Trigonal TiSn4S9Se from first principles

TiSn4S9Se was derived from VSn4S9Se (P3m1; itself made from SnS2 by substitution) by replacing V by Ti.

We optimised the atoms and lattice with plane-wave PBE+D3(BJ) in VASP, keeping the symmetry. We then ran r2SCAN (VASP) on the result. For comparison we relaxed it with LDA (GPAW).

Computing times, on virtual CPUs of a shared server
Method | k-points | One run
PBE+D3(BJ) (VASP) | 11×11×1 | not given
LDA (GPAW) | 11×11×1 | 2.5 min on 8 CPUs
r2SCAN (VASP) | 11×11×1 | not given
One run is the wall time to compute the 15-atom cell from scratch, at fixed geometry with those k-points, plus any analysis of its bands, orbitals and charges, which differs between methods.

The formation energy's elemental references include the S8 molecule.

The crystal is trigonal (P3m1). Its primitive cell in fractional coordinates:
a, b, c = 3.627, 3.627, 28.956 Å; α, β, γ = 90°, 90°, 120°
S 0.6667 0.3333 0.0499
S 0 0 0.1493
S 0.6667 0.3333 0.2524
S 0 0 0.3513
S 0.6667 0.3333 0.4545
S 0.6667 0.3333 0.6483
S 0 0 0.7447
S 0.6667 0.3333 0.8478
S 0 0 0.9468
Ti 0.3333 0.6667 0.6051
Se 0 0 0.5515
Sn 0.3333 0.6667 0.9984
Sn 0.3333 0.6667 0.2008
Sn 0.3333 0.6667 0.4029
Sn 0.3333 0.6667 0.7962

Ti has 3 S at 2.44 and 3 Se at 2.61 Å; Sn has 6 S at 2.57 Å.

Property | PBE+D3(BJ) | r2SCAN | LDA
Band gap (eV) | 0.14 | 0.40 | 0.03
Formation energy (eV/atom) | −0.663 | n/a | −0.670
Volume per atom (Å³) | 21.99 | n/a | 21.09
Harmonic-mean electron mass (m_e) | n/a | 0.835 | n/a
Harmonic-mean hole mass (m_e) | n/a | 0.21 | n/a